Relaxed structures from a DFT study of Ti on Nb's site in Nb2O5 (C2/c)

They can include metastable forms and reference structures, such as a clean host or a free molecule. Learned potentials proposed many of the starting structures, and made any amorphous part.

A periodic cell (Nb47O120Ti, atomic moments summing to 0.8 μB), relaxed in r2SCAN:
168
Lattice="-12.7944 0 -0.0595 -3.5454 7.3394 -10.813 -3.5454 -7.3394 -10.813" pbc="T T T"
O -17.419 -0.305 -20.986
O -7.375 0.498 -20.275
O -10.222 -0.366 -19.635
O -12.77 0.27 -19.141
O -15.599 -0.294 -18.775
O -11.733 -2.088 -18.254
O -18.143 0.371 -18.323
Nb -9.934 -1.182 -17.582
Nb -6.36 -1.153 -17.599
O -8.154 -0.447 -17.584
Nb -16.355 1.262 -17.642
Nb -12.774 1.253 -17.604
O -14.558 1.977 -17.616
O -17.367 -2.081 -16.977
O -17.367 2.808 -16.97
O -10.963 0.352 -16.934
O -7.09 -2.714 -16.423
O -13.483 -0.292 -16.431
O -7.092 2.17 -16.418
O -16.346 0.275 -16.103
O -9.94 2.712 -16.051
O -9.933 -2.174 -16.05
O -12.459 -2.821 -15.56
O -12.46 2.07 -15.563
O -6.066 -0.359 -15.543
O -8.87 -4.44 -14.887
Nb -10.654 -3.715 -14.891
Nb -7.085 -3.698 -14.896
O -15.276 -1.998 -14.922
Nb -17.055 -1.258 -14.929
Nb -13.485 -1.284 -14.897
O -8.871 0.449 -14.884
Nb -10.659 1.166 -14.884
Nb -7.087 1.18 -14.886
O -15.271 2.89 -14.923
Nb -17.054 3.62 -14.925
Nb -13.483 3.61 -14.923
O -5.284 -2.802 -14.217
O -11.685 -0.373 -14.236
O -5.286 2.082 -14.214
O -11.688 4.527 -14.243
O -14.219 5.158 -13.772
O -14.206 -4.637 -13.739
O -7.808 -2.168 -13.723
O -14.208 0.269 -13.746
O -7.808 2.725 -13.723
O -17.051 -5.167 -13.39
O -10.649 -2.738 -13.355
O -17.047 -0.275 -13.394
O -10.658 2.163 -13.357
O -17.048 4.604 -13.389
O -13.181 -2.115 -12.853
O -13.18 2.807 -12.868
O -6.777 -4.529 -12.841
O -6.781 0.359 -12.838
O -6.774 5.253 -12.836
Nb -14.206 6.153 -12.254
Nb -11.371 -6.064 -12.218
Nb -7.778 -6.067 -12.175
O -9.587 -5.37 -12.167
Nb -14.219 -3.685 -12.178
Nb -4.977 -3.616 -12.171
O -15.982 -2.905 -12.213
Nb -11.396 -1.204 -12.186
Nb -7.813 -1.182 -12.187
O -9.601 -0.472 -12.192
Nb -14.199 1.26 -12.218
Nb -4.976 1.261 -12.166
O -15.983 1.993 -12.219
Nb -11.377 3.712 -12.198
Nb -7.8 3.709 -12.189
O -9.588 4.431 -12.192
Nb -4.97 6.149 -12.169
O -12.365 -4.529 -11.549
O -5.997 -2.08 -11.517
O -12.399 0.36 -11.537
O -5.996 2.806 -11.518
O -12.398 5.255 -11.541
O -14.866 -5.179 -10.996
O -8.512 -2.734 -11.025
O -14.918 -0.274 -11.046
O -8.517 2.168 -11.024
O -14.904 4.69 -11.009
O -8.517 7.056 -11.025
O -11.473 -7.069 -10.659
O -11.366 2.728 -10.663
O -4.966 -4.608 -10.64
O -11.36 -2.172 -10.647
O -4.97 0.277 -10.634
O -4.956 5.17 -10.632
O -13.876 -2.801 -10.159
O -13.889 2.101 -10.174
O -7.476 -5.263 -10.142
O -7.492 -0.364 -10.142
O -7.474 4.529 -10.145
Nb -5.599 -6.173 -9.476
O -10.295 -4.445 -9.489
Nb -12.084 -3.728 -9.485
Nb -8.5 -3.735 -9.497
O -3.9 -1.988 -9.463
Nb -14.906 -1.267 -9.517
Nb -5.689 -1.272 -9.47
O -10.298 0.459 -9.491
Nb -12.081 1.181 -9.503
Nb -8.509 1.179 -9.491
O -3.895 2.898 -9.482
Nb -14.914 3.625 -9.507
Nb -5.686 3.625 -9.47
O -10.253 5.331 -9.486
Nb -12.017 6.039 -9.48
Nb -8.462 6.09 -9.486
Ti -14.938 -6.007 -9.434
O -13.11 -5.26 -8.85
O -13.107 4.548 -8.851
O -6.706 -2.813 -8.818
O -13.105 -0.355 -8.845
O -6.707 2.083 -8.821
O -2.841 -4.572 -8.309
O -9.225 -2.177 -8.329
O -2.832 0.283 -8.296
O -9.226 2.724 -8.328
O -2.842 5.17 -8.298
O -12.079 -2.73 -7.957
O -12.082 2.181 -7.975
O -5.66 -5.171 -7.942
O -5.679 -0.279 -7.939
O -5.672 4.607 -7.935
O -14.6 -2.072 -7.466
O -14.599 2.818 -7.486
O -8.202 -4.545 -7.441
O -8.198 0.358 -7.447
Nb -6.396 -3.649 -6.776
Nb -2.831 -3.612 -6.756
O -4.617 -2.897 -6.757
Nb -12.789 -1.182 -6.8
Nb -9.215 -1.193 -6.801
O -11.003 -0.461 -6.8
Nb -6.397 1.258 -6.773
Nb -2.824 1.267 -6.764
O -4.611 1.989 -6.771
Nb -12.794 3.715 -6.799
Nb -9.218 3.714 -6.797
O -11.007 4.437 -6.805
O -13.816 0.366 -6.154
O -7.419 -2.095 -6.121
O -7.421 2.802 -6.123
O -9.943 -2.738 -5.638
O -3.547 -0.274 -5.6
O -9.945 2.169 -5.638
O -12.789 -2.168 -5.266
O -12.788 2.729 -5.269
O -6.392 0.275 -5.239
O -2.518 -2.805 -4.715
O -8.915 -0.363 -4.748
O -2.514 2.091 -4.725
O -5.327 -1.99 -4.068
Nb -7.117 -1.272 -4.08
Nb -3.543 -1.262 -4.067
O -11.729 0.453 -4.116
Nb -13.516 1.182 -4.107
Nb -9.947 1.181 -4.108
O -1.739 -0.362 -3.398
O -8.135 2.072 -3.416
O -4.249 0.279 -2.894
O -7.105 -0.288 -2.541
O -9.631 0.349 -2.063
O -12.44 -0.456 -1.442
O -2.44 0.359 -0.695

A periodic cell (Nb47O120Ti, charge +2, atomic moments summing to 0.8 μB), relaxed in r2SCAN:
168
Lattice="-12.7944 0 -0.0595 -3.5454 7.3394 -10.813 -3.5454 -7.3394 -10.813" pbc="T T T"
O -17.413 -0.313 -20.961
O -7.324 0.639 -20.452
Ti -18.108 1.087 -19.937
O -10.221 -0.374 -19.65
O -12.733 0.307 -19.166
O -15.621 -0.267 -18.746
O -11.744 -2.069 -18.264
O -18.123 0.34 -18.237
Nb -9.932 -1.192 -17.591
O -8.14 -0.447 -17.633
Nb -12.696 1.282 -17.627
O -14.486 2.039 -17.567
Nb -6.4 -1.26 -17.519
Nb -16.217 1.272 -17.525
O -17.332 2.784 -16.981
O -17.352 -2.089 -16.939
O -10.954 0.372 -16.944
O -13.502 -0.263 -16.513
O -7.064 2.146 -16.458
O -7.107 -2.744 -16.397
O -9.92 -2.156 -16.052
O -9.923 2.751 -16.059
O -16.283 0.276 -16.01
O -12.452 -2.767 -15.566
O -12.44 2.098 -15.559
O -6.045 -0.368 -15.516
Nb -13.488 -1.208 -14.968
O -8.888 -4.432 -14.872
Nb -10.682 -3.699 -14.885
O -15.251 -1.989 -14.874
Nb -17.052 -1.279 -14.892
O -8.855 0.468 -14.898
Nb -10.632 1.223 -14.894
Nb -7.069 1.193 -14.9
O -15.265 2.912 -14.925
Nb -17.055 3.633 -14.923
Nb -13.479 3.633 -14.91
Nb -7.103 -3.748 -14.843
O -5.278 -2.828 -14.189
O -11.663 -0.344 -14.238
O -5.27 2.077 -14.216
O -11.676 4.544 -14.235
O -14.184 0.32 -13.787
O -14.245 -4.646 -13.651
O -7.795 -2.154 -13.723
O -7.796 2.732 -13.741
O -14.192 5.159 -13.722
O -17.077 -5.199 -13.357
O -10.659 -2.689 -13.361
O -17.048 -0.303 -13.352
O -17.072 4.602 -13.385
O -10.634 2.178 -13.348
O -13.179 -2.017 -12.933
O -13.162 2.816 -12.862
O -6.796 5.259 -12.851
O -6.811 -4.538 -12.83
O -6.762 0.382 -12.842
Nb -11.392 -6.114 -12.182
Nb -7.849 -6.109 -12.23
O -9.629 -5.344 -12.199
Nb -4.981 -3.637 -12.166
Nb -14.087 -3.481 -12.244
Nb -7.734 -1.169 -12.195
Nb -11.288 -1.096 -12.238
O -9.54 -0.407 -12.155
Nb -14.182 1.27 -12.227
Nb -4.958 1.283 -12.163
O -15.966 1.996 -12.218
Nb -11.374 3.727 -12.18
Nb -7.806 3.7 -12.195
O -9.584 4.443 -12.188
Nb -14.212 6.149 -12.191
Nb -5.02 6.15 -12.175
O -15.953 -3.043 -12.099
O -12.376 0.376 -11.562
O -12.589 -4.63 -11.48
O -5.984 -2.06 -11.525
O -5.99 2.821 -11.519
O -12.391 5.263 -11.511
O -14.89 -0.31 -11.084
O -8.523 -2.699 -11.027
O -8.517 2.173 -11.024
O -14.916 4.625 -11.023
O -8.515 7.059 -11.029
O -11.423 -2.185 -10.739
O -11.363 2.73 -10.652
O -11.344 -7.064 -10.637
O -15.894 -6.027 -10.638
O -5.077 -4.559 -10.599
O -4.965 0.302 -10.622
O -4.979 5.203 -10.617
O -13.954 -2.887 -10.181
O -13.888 2.078 -10.171
O -7.572 -5.247 -10.099
O -7.483 -0.349 -10.128
O -7.493 4.532 -10.142
Nb -5.921 -6.054 -9.494
O -10.313 -4.411 -9.516
Nb -12.076 -3.651 -9.528
O -3.903 -1.974 -9.462
Nb -14.922 -1.251 -9.521
Nb -5.685 -1.229 -9.456
O -10.299 0.455 -9.496
Nb -12.082 1.188 -9.493
Nb -8.514 1.192 -9.486
O -3.902 2.909 -9.461
Nb -14.906 3.612 -9.506
Nb -5.689 3.63 -9.471
O -10.302 5.347 -9.481
Nb -12.092 6.071 -9.473
Nb -8.523 6.056 -9.494
Nb -8.568 -3.586 -9.445
O -13.108 -0.372 -8.868
O -13.023 -5.276 -8.798
O -6.708 -2.79 -8.818
O -6.713 2.094 -8.812
O -13.108 4.537 -8.83
O -2.749 -4.651 -8.375
O -9.258 -2.116 -8.313
O -2.834 0.288 -8.316
O -9.239 2.73 -8.318
O -2.829 5.176 -8.284
O -12.071 -2.705 -7.985
O -12.083 2.162 -7.953
O -5.691 -5.193 -7.922
O -5.682 -0.269 -7.91
O -5.679 4.607 -7.929
O -14.59 -2.1 -7.493
O -14.605 2.811 -7.464
O -8.179 -4.488 -7.449
O -8.211 0.383 -7.425
Nb -2.797 -3.685 -6.83
Nb -6.386 -3.575 -6.767
O -4.579 -2.932 -6.814
Nb -12.825 -1.169 -6.802
O -11.03 -0.43 -6.8
Nb -6.407 1.283 -6.758
Nb -2.843 1.266 -6.768
O -4.618 2.004 -6.762
Nb -12.795 3.7 -6.784
Nb -9.229 3.723 -6.789
O -11.017 4.444 -6.783
Nb -9.253 -1.123 -6.743
O -13.833 0.366 -6.155
O -7.415 -2.054 -6.114
O -7.431 2.828 -6.108
O -9.937 -2.696 -5.619
O -3.555 -0.291 -5.629
O -9.955 2.208 -5.589
O -12.796 -2.163 -5.277
O -6.406 0.305 -5.219
O -12.803 2.721 -5.245
O -2.516 -2.827 -4.749
O -8.929 -0.333 -4.74
O -2.535 2.076 -4.713
O -5.339 -1.989 -4.091
Nb -7.115 -1.257 -4.073
Nb -3.534 -1.297 -4.109
O -11.738 0.453 -4.107
Nb -13.522 1.175 -4.094
Nb -9.966 1.205 -4.063
O -1.769 -0.369 -3.42
O -8.163 2.123 -3.395
O -4.301 0.276 -2.948
O -7.129 -0.275 -2.522
O -9.647 0.354 -2.044
O -12.462 -0.501 -1.46
O -2.467 0.384 -0.723

A periodic cell (Nb19O50Ti, charge +1), relaxed in r2SCAN:
70
Lattice="6.3972 -7.3394 0.0298 -7.8231 -2.4465 5.3619 -4.9713 -7.3394 -5.4214" pbc="T T T"
Nb -3.54 -10.985 -4.166
Nb -0.691 -13.469 -4.058
O -5.32 -6.808 -3.993
Ti -3.643 -6.127 -3.622
O -1.741 -14.988 -3.388
O -1.77 -10.069 -3.436
O 2.096 -11.865 -2.919
O -4.285 -9.467 -2.936
O -0.74 -12.427 -2.538
O -7.06 -10.041 -2.537
O -0.726 -7.576 -2.52
O -3.252 -11.774 -2.109
O 3.16 -9.413 -1.999
O -3.27 -6.971 -1.968
Nb -4.142 -13.25 -1.417
Nb -1.382 -10.916 -1.356
Nb -4.294 -8.582 -1.355
Nb -7.846 -8.513 -1.419
Nb 2.165 -6.06 -1.352
O -6.003 -12.789 -1.299
Nb 2.152 -10.938 -1.298
O 0.38 -10.175 -1.304
O -6.071 -7.797 -1.337
Nb -1.377 -6.04 -1.332
O 0.379 -5.306 -1.322
O -2.543 -14.32 -0.698
O -8.861 -11.832 -0.73
O -2.475 -9.405 -0.719
O 3.946 -6.953 -0.668
O -2.453 -4.514 -0.696
O 1.393 -2.69 -0.281
O -4.996 -10.121 -0.235
O 1.422 -7.564 -0.173
O -4.98 -5.156 -0.225
O -10.745 -8.891 0.01
O -7.828 -14.379 0.138
O -1.51 -11.951 0.129
O -7.916 -9.484 0.142
O -1.436 -7.05 0.194
O -1.403 -2.149 0.18
O -4.035 -12.692 0.649
O -3.931 -2.765 0.643
O -10.49 -10.187 0.68
O -3.974 -7.697 0.68
O 2.445 -5.199 0.679
O -6.744 -11.781 1.349
Nb -4.948 -11.052 1.344
Nb -8.479 -11.028 1.311
O -0.363 -9.312 1.325
Nb -2.151 -8.577 1.343
O -6.776 -6.866 1.304
Nb -8.582 -6.202 1.324
Nb -4.986 -6.147 1.32
Nb -2.132 -3.693 1.347
Nb 1.412 -8.57 1.352
O -0.349 -4.412 1.353
O -3.193 -10.148 1.959
O -3.168 -5.223 1.995
O -9.598 -7.679 2.059
O -5.704 -9.51 2.477
O -5.707 -4.589 2.466
O 0.696 -7.099 2.612
O -8.566 -5.144 2.804
O -2.154 -7.601 2.875
O -4.575 -2.129 3.241
O -4.659 -6.955 3.352
O -1.112 -10.223 3.939
Nb -2.865 -10.961 4.035
Nb -2.867 -6.037 4.035
Nb -5.713 -3.558 3.966

A periodic cell (Nb19O50Ti, charge +3), relaxed in r2SCAN:
70
Lattice="6.3972 -7.3394 0.0298 -7.8231 -2.4465 5.3619 -4.9713 -7.3394 -5.4214" pbc="T T T"
Nb -0.867 -13.424 -4.11
Nb -3.583 -10.944 -4.136
O -5.528 -6.983 -4.124
Ti -4.009 -6.389 -3.465
O -1.786 -15.014 -3.392
O -1.742 -10.072 -3.439
O 2.113 -11.972 -2.933
O -4.265 -9.41 -2.94
O -0.76 -12.456 -2.558
O -7.105 -10.041 -2.555
O -0.775 -7.638 -2.528
O -3.253 -11.748 -2.127
O 3.182 -9.463 -2.01
O -3.336 -7.004 -1.874
Nb -4.146 -13.238 -1.457
Nb -1.332 -10.829 -1.47
Nb -7.821 -8.485 -1.444
Nb 2.111 -6.072 -1.42
O 0.309 -5.354 -1.408
O -6.022 -12.799 -1.31
Nb 2.203 -11.014 -1.32
O 0.423 -10.196 -1.345
O -6.037 -7.796 -1.343
Nb -1.409 -6.174 -1.297
Nb -4.33 -8.72 -1.246
O -2.474 -14.254 -0.774
O -8.892 -11.807 -0.721
O -2.433 -9.4 -0.713
O 3.894 -6.975 -0.719
O -2.435 -4.571 -0.746
O -4.956 -5.203 -0.253
O -5.005 -10.23 -0.234
O 1.394 -7.574 -0.191
O 1.414 -2.547 -0.195
O -7.844 -14.382 0.141
O -1.437 -11.877 0.096
O -7.881 -9.489 0.121
O -1.417 -2.179 0.156
O -1.387 -7.058 0.266
O -4.012 -12.726 0.63
O 2.382 -5.184 0.639
O -3.943 -2.796 0.633
O -10.308 -8.334 0.668
O -3.948 -7.763 0.692
O -10.457 -9.799 0.766
Nb -8.423 -6.001 1.18
Nb -8.42 -11.033 1.256
O -0.354 -9.349 1.347
Nb 1.411 -8.576 1.326
O -6.735 -6.894 1.277
Nb -4.935 -6.195 1.294
O -0.356 -4.394 1.342
Nb -2.154 -3.691 1.33
O -6.74 -11.841 1.37
Nb -4.924 -11.145 1.4
Nb -2.129 -8.626 1.387
O -9.463 -7.791 1.772
O -3.182 -10.193 1.963
O -3.173 -5.246 1.988
O -5.722 -9.546 2.43
O -5.736 -4.589 2.357
O 0.686 -7.081 2.58
O -8.561 -5.175 2.79
O -2.172 -7.633 2.907
O -4.691 -6.955 3.346
O -4.661 -2.065 3.353
Nb -5.691 -3.621 3.863
Nb -2.835 -10.941 4.049
O -1.073 -10.195 3.988
Nb -2.868 -6.057 4.027

A periodic cell (Nb19O50Ti, charge +3), relaxed in HSE06:
70
Lattice="6.3972 -7.3394 0.0298 -7.8231 -2.4465 5.3619 -4.9713 -7.3394 -5.4214" pbc="T T T"
O 1.255 -14.112 -4.387
Nb -0.856 -13.395 -4.086
Nb -3.585 -10.95 -4.078
Ti -3.268 -6.304 -3.673
O -1.702 -14.968 -3.394
O -1.706 -10.074 -3.375
O 2.173 -12.008 -2.865
O -4.225 -9.477 -2.852
O -0.695 -12.484 -2.583
O -7.138 -10.03 -2.582
O -0.703 -7.553 -2.524
O -3.204 -11.816 -2.114
O 3.168 -9.461 -2.004
O -3.232 -7.009 -2.033
Nb -4.082 -13.282 -1.422
Nb 2.164 -11.096 -1.35
Nb -1.371 -10.895 -1.378
Nb -7.835 -8.527 -1.387
O -6.031 -7.85 -1.406
Nb 2.198 -6.081 -1.37
O -5.949 -12.906 -1.273
O 0.4 -10.32 -1.333
Nb -4.306 -8.6 -1.291
Nb -1.322 -6.038 -1.292
O 0.417 -5.368 -1.295
O -8.804 -11.859 -0.737
O -2.42 -9.424 -0.691
O 3.959 -6.991 -0.698
O -2.433 -4.549 -0.706
O -2.593 -14.386 -0.638
O -6.063 -16.261 -0.301
O -4.951 -10.1 -0.205
O 1.479 -7.571 -0.106
O -4.926 -5.161 -0.141
O 1.435 -2.638 -0.137
O -7.859 -14.38 0.085
O -1.504 -11.989 0.05
O -7.806 -9.489 0.091
O -1.475 -2.153 0.118
O -1.436 -7.05 0.155
O -3.992 -12.622 0.67
O -10.262 -10.064 0.691
O -3.968 -7.668 0.651
O 2.473 -5.196 0.726
O -3.933 -2.757 0.687
O -6.736 -11.671 1.324
Nb -4.967 -11.065 1.327
Nb -2.136 -8.615 1.319
O -6.758 -6.751 1.311
Nb -8.527 -6.093 1.304
O -0.365 -4.284 1.347
Nb -8.532 -11 1.361
O -0.353 -9.236 1.364
Nb 1.442 -8.577 1.358
Nb -4.94 -6.162 1.358
Nb -2.203 -3.672 1.351
O -3.169 -10.113 1.963
O -9.553 -7.658 1.989
O -3.16 -5.21 2.018
O -5.655 -9.524 2.523
O 0.773 -7.064 2.622
O -5.657 -4.575 2.572
O -2.166 -7.596 2.806
O -8.48 -5.051 2.77
O -4.655 -6.992 3.347
O -4.637 -2.071 3.372
Nb -3.023 -11.043 4.004
Nb -2.772 -6.121 3.999
Nb -5.466 -3.667 4.071
O -1.041 -10.089 4.324

A periodic cell (Nb19O50Ti, charge +2, net moment 1 μB), relaxed in HSE06:
70
Lattice="6.3972 -7.3394 0.0298 -7.8231 -2.4465 5.3619 -4.9713 -7.3394 -5.4214" pbc="T T T"
O 1.201 -13.944 -4.193
Nb -0.984 -13.369 -4.087
Nb -3.605 -10.909 -4.049
Ti -3.153 -6.264 -3.671
O -1.721 -14.982 -3.391
O -1.717 -10.097 -3.376
O 2.258 -11.994 -2.855
O -4.233 -9.447 -2.847
O -0.74 -12.495 -2.571
O -7.144 -10.032 -2.59
O -0.73 -7.58 -2.563
O -3.237 -11.818 -2.101
O 3.185 -9.462 -2.035
O -3.208 -7.012 -1.981
Nb -4.127 -13.286 -1.43
Nb 2.227 -11.031 -1.373
Nb -1.362 -10.884 -1.385
Nb -7.846 -8.544 -1.403
O -6.043 -7.864 -1.395
Nb 2.208 -6.11 -1.397
O -5.985 -12.926 -1.279
O 0.414 -10.343 -1.348
Nb -4.292 -8.559 -1.276
Nb -1.315 -6.072 -1.275
O 0.425 -5.405 -1.311
O -2.61 -14.404 -0.667
O -8.816 -11.868 -0.732
O -2.412 -9.432 -0.709
O 3.963 -6.982 -0.686
O -2.404 -4.556 -0.7
O -4.919 -10.097 -0.18
O -4.893 -5.163 -0.161
O 1.485 -7.583 -0.121
O 1.462 -2.661 -0.138
O -1.499 -11.982 0.047
O -7.946 -14.367 0.111
O -7.814 -9.497 0.085
O -1.443 -2.15 0.11
O -1.408 -7.063 0.184
O -5.929 -15.799 0.26
O -4.004 -12.659 0.632
O -10.289 -10.081 0.639
O -3.936 -7.683 0.661
O 2.386 -5.199 0.732
O -3.929 -2.763 0.671
O -6.742 -11.674 1.308
Nb -4.948 -11.096 1.334
Nb -8.54 -11.025 1.304
O -0.351 -9.246 1.327
Nb 1.421 -8.592 1.348
O -6.73 -6.771 1.278
Nb -8.501 -6.106 1.253
Nb -4.929 -6.128 1.336
Nb -2.192 -3.667 1.333
Nb -2.154 -8.604 1.355
O -0.37 -4.293 1.359
O -3.171 -10.137 1.965
O -9.473 -7.699 1.995
O -3.127 -5.218 2.008
O -5.657 -9.535 2.497
O -5.617 -4.621 2.539
O 0.763 -7.074 2.604
O -8.558 -5.155 2.741
O -2.171 -7.623 2.835
O -4.645 -7.006 3.351
O -4.653 -2.088 3.35
Nb -2.864 -10.978 4.005
O -1.061 -10.369 3.988
Nb -2.854 -6.073 4.036
Nb -5.645 -3.615 4.013

A periodic cell (Nb19O50Ti, charge +1), relaxed in HSE06:
70
Lattice="6.3972 -7.3394 0.0298 -7.8231 -2.4465 5.3619 -4.9713 -7.3394 -5.4214" pbc="T T T"
Ti -3.57 -6.243 -4.186
Nb -0.71 -13.514 -4.077
Nb -3.51 -11.049 -4.054
O -5.331 -6.762 -4.074
O -1.743 -15.026 -3.39
O -1.721 -10.109 -3.381
O 2.858 -11.965 -2.943
O -4.228 -9.549 -2.831
O -0.787 -7.493 -2.67
O -0.74 -12.514 -2.597
O -7.15 -10.045 -2.62
O -3.184 -11.917 -1.983
O 3.147 -9.447 -1.975
O -3.239 -7.044 -1.997
Nb -1.492 -10.979 -1.454
O 0.455 -10.492 -1.491
O -6.059 -12.779 -1.377
Nb -7.835 -8.51 -1.414
Nb -4.252 -8.524 -1.375
O -6.049 -7.887 -1.394
O 0.311 -5.473 -1.37
Nb -4.309 -13.482 -1.277
Nb -1.494 -6.147 -1.31
Nb 2.113 -6.06 -1.32
Nb 2.226 -10.888 -1.144
O -8.852 -11.9 -0.734
O -2.404 -9.467 -0.72
O 3.944 -7.013 -0.661
O -2.439 -14.346 -0.635
O -2.426 -4.581 -0.613
O -4.945 -14.986 -0.21
O -4.922 -5.23 -0.193
O -4.939 -10.036 -0.13
O 1.441 -7.606 -0.105
O 1.458 -2.732 -0.11
O -7.87 -14.407 0.088
O -7.845 -9.521 0.055
O -1.47 -2.202 0.132
O -1.397 -11.877 0.158
O -1.446 -7.102 0.164
O -3.953 -12.531 0.636
O -10.344 -10.135 0.582
O -3.982 -2.808 0.596
O -3.951 -7.7 0.686
O 2.434 -5.236 0.685
Nb -8.579 -11.003 1.249
Nb -8.49 -5.946 1.198
O -6.779 -11.659 1.308
Nb -4.998 -11.014 1.347
O -6.791 -6.783 1.312
Nb -4.96 -6.167 1.324
O -0.359 -9.239 1.357
Nb -2.181 -8.633 1.362
Nb 1.392 -8.517 1.42
O -0.332 -4.381 1.389
Nb -2.096 -3.747 1.359
O -3.169 -10.137 2.021
O -3.172 -5.238 1.994
O -9.993 -7.457 2.145
O -5.651 -4.649 2.538
O -5.664 -9.529 2.571
O 0.739 -7.054 2.579
O -2.177 -7.62 2.822
O -8.577 -5.135 2.773
O -4.668 -2.12 3.337
O -4.68 -7.015 3.365
Nb -2.891 -6.095 4.024
Nb -5.663 -3.636 4.016
Nb -2.863 -10.965 4.06
O -1.069 -10.352 4.056

A periodic cell (Nb19O50Ti, net moment 1 μB), relaxed in HSE06:
70
Lattice="6.3972 -7.3394 0.0298 -7.8231 -2.4465 5.3619 -4.9713 -7.3394 -5.4214" pbc="T T T"
Nb -0.675 -13.515 -4.071
O -5.312 -6.751 -4.056
Nb -3.529 -11.065 -4.045
Ti -3.6 -5.961 -3.973
O -1.722 -15.028 -3.37
O -1.732 -10.106 -3.404
O 2.142 -11.903 -2.805
O -4.236 -9.534 -2.833
O -0.747 -12.482 -2.606
O -7.145 -10.064 -2.611
O -0.726 -7.612 -2.596
O -3.248 -7 -2.06
O -3.244 -11.912 -2.034
O 3.171 -9.44 -1.977
O -6.048 -12.801 -1.376
Nb -1.456 -11.006 -1.372
Nb -7.84 -8.532 -1.406
Nb -4.217 -8.514 -1.386
Nb -1.456 -6.084 -1.399
O 0.353 -5.458 -1.359
Nb -4.263 -13.465 -1.326
Nb 2.141 -10.939 -1.304
O 0.343 -10.335 -1.34
O -6.055 -7.93 -1.348
Nb 2.15 -6.077 -1.328
O -2.422 -14.348 -0.705
O -8.841 -11.906 -0.73
O -2.46 -9.459 -0.71
O 3.959 -7.003 -0.657
O -2.448 -4.56 -0.704
O -4.938 -5.162 -0.155
O -4.907 -14.927 -0.103
O -4.942 -10.051 -0.142
O 1.468 -7.603 -0.109
O 1.479 -2.641 -0.064
O -7.87 -14.416 0.072
O -1.452 -11.973 0.114
O -7.974 -9.545 0.093
O -1.471 -7.082 0.082
O -1.453 -2.179 0.125
O -10.345 -10.078 0.632
O -3.925 -12.556 0.669
O -3.949 -7.684 0.656
O 2.425 -5.215 0.681
O -3.948 -2.779 0.68
O -6.705 -11.712 1.335
Nb -8.47 -11.093 1.319
Nb -4.905 -11.022 1.335
O -0.348 -9.227 1.337
Nb -2.141 -8.596 1.31
O -6.753 -6.8 1.306
Nb -8.555 -6.171 1.312
Nb -4.959 -6.174 1.309
O -0.355 -4.339 1.326
Nb -2.157 -3.715 1.328
Nb 1.447 -8.584 1.375
O -3.145 -10.117 1.995
O -9.559 -7.665 1.974
O -3.168 -5.23 1.988
O -5.672 -4.657 2.518
O -5.641 -9.531 2.562
O 0.744 -7.098 2.599
O -2.171 -7.597 2.783
O -8.566 -5.16 2.781
O -4.668 -7.009 3.352
O -4.677 -2.139 3.362
Nb -2.863 -10.981 4.037
O -1.065 -10.352 4.019
Nb -2.876 -6.088 4.012
Nb -5.68 -3.668 3.985

A periodic cell (Nb19O50Ti, charge -1), relaxed in HSE06:
70
Lattice="6.3972 -7.3394 0.0298 -7.8231 -2.4465 5.3619 -4.9713 -7.3394 -5.4214" pbc="T T T"
Nb -0.653 -13.514 -4.07
O -5.29 -6.75 -4.083
Ti -3.501 -6.119 -4.067
Nb -3.524 -11.067 -4.045
O -1.716 -15.018 -3.404
O -1.743 -10.119 -3.392
O 2.193 -11.981 -2.814
O -4.229 -9.545 -2.823
O -0.736 -12.497 -2.597
O -7.135 -10.049 -2.624
O -0.738 -7.6 -2.581
O -3.243 -11.927 -2.018
O 3.149 -9.452 -2.004
O -3.231 -7.013 -2.033
O -6.046 -12.789 -1.378
Nb -1.459 -11.008 -1.375
Nb 2.15 -10.994 -1.358
O 0.346 -10.369 -1.36
Nb -7.829 -8.525 -1.404
Nb -4.222 -8.513 -1.374
O -6.032 -7.894 -1.387
Nb -1.464 -6.086 -1.385
Nb -4.262 -13.48 -1.319
Nb 2.153 -6.074 -1.314
O 0.352 -5.459 -1.347
O -2.415 -14.339 -0.697
O -8.839 -11.9 -0.733
O -2.443 -9.456 -0.698
O 3.96 -7.006 -0.665
O -2.448 -4.557 -0.7
O -4.906 -14.942 -0.127
O -4.939 -10.034 -0.133
O 1.462 -7.605 -0.111
O -4.941 -5.155 -0.135
O 1.459 -2.714 -0.093
O -7.861 -14.411 0.074
O -1.459 -11.969 0.118
O -7.841 -9.511 0.073
O -1.471 -7.071 0.1
O -1.464 -2.18 0.106
O -10.333 -10.118 0.621
O -3.955 -12.553 0.678
O -3.96 -7.661 0.675
O 2.441 -5.23 0.691
O -3.955 -2.778 0.673
O -6.777 -11.646 1.297
Nb -8.61 -11.019 1.29
Nb -4.984 -11.036 1.332
O -0.357 -9.212 1.343
Nb -2.164 -8.599 1.321
O -6.758 -6.773 1.327
Nb -8.575 -6.166 1.305
Nb -4.965 -6.136 1.35
O -0.366 -4.337 1.335
Nb -2.163 -3.705 1.32
Nb 1.454 -8.594 1.369
O -3.16 -10.11 1.998
O -9.542 -7.672 1.969
O -3.159 -5.222 1.997
O -5.648 -9.525 2.574
O 0.747 -7.094 2.595
O -5.645 -4.634 2.59
O -2.174 -7.592 2.793
O -8.575 -5.156 2.777
O -4.667 -7.009 3.367
O -4.657 -2.115 3.362
Nb -2.88 -10.982 4.012
O -1.081 -10.35 4.028
Nb -2.874 -6.078 4.023
Nb -5.674 -3.612 4.066
